Mg2Ir3Sb (P-3m1)

The starting structure is a calculated one from the Open Quantum Materials Database.

The geometry is from r2SCAN (our DFT code, 500 eV cutoff) under symmetry constraints. Single-point runs followed with the hybrid HSE06 (our DFT code). Values from PBEsol (our DFT code) and the machine-learned potential SevenNet-0 follow a separate relaxation.

Computing times, on virtual CPUs of a shared AMD EPYC server
Method | k-points | One run
r2SCAN (our DFT code) | 10×10×7 | 43 s on 1 CPU
r2SCAN (VASP) | 10×10×7 | not given
PBEsol (our DFT code) | 10×10×7 | 21 s on 1 CPU
r2SCAN+SOC (our DFT code) | 10×10×7 | 72 s on 1 CPU
MS0 (VASP) | 10×10×7 | not given
HSE06 (our DFT code) | 10×10×7 | 34 s on 8 CPUs
HISS (our DFT code) | 10×10×7 | 32 s on 8 CPUs
SevenNet-0 | n/a | under 1 s on 1 CPU
One run is the wall time to compute the 6-atom cell from scratch, at fixed geometry with those k-points, plus any analysis of its bands, orbitals and charges, which differs between methods.

HSE06 tends to make a metal's bands too wide and its moments too large, so a GGA is often nearer to measurement. The density of states is a broadened average over interpolated bands, and can be 20% or more from the value at the Fermi level itself. A review of the runs doubts the density of states from r2SCAN (our DFT code), r2SCAN+SOC (our DFT code), PBEsol (our DFT code) and MS0 (VASP), as the average over energy may be far from the value at the Fermi level itself, and can even change the other way.

Property | r2SCAN | HSE06 | PBEsol | SevenNet-0
Formation energy (eV/atom) | −0.352 | n/a | −0.272 | −0.342
Volume per atom (Å³) | 15.37 | n/a | 15.28 | 16.02
Bulk modulus (GPa) | n/a | n/a | 182 | 178
Density of states at E_F (states/eV per atom) | 0.45 | 0.25 | 0.48 | n/a
Shear modulus (GPa) | n/a | n/a | 59 | 37
Debye temperature from elasticity (K) | n/a | n/a | 281 | 228
Highest phonon at Γ (cm⁻¹) | n/a | n/a | 329 | 319

It has no band gap in r2SCAN, and the states at the Fermi level are mainly Ir d. It has none in HSE06 or HISS either.

At 0 K, PBEsol finds no imaginary vibration at the zone centre.

Trigonal, P-3m1 (No. 164), with a = 4.434 Å, c = 5.416 Å
Mg 2d (1/3, 2/3, 0.150)
Sb 1b (0, 0, 1/2)
Ir 1a (0, 0, 0), 2d (2/3, 1/3, 0.342)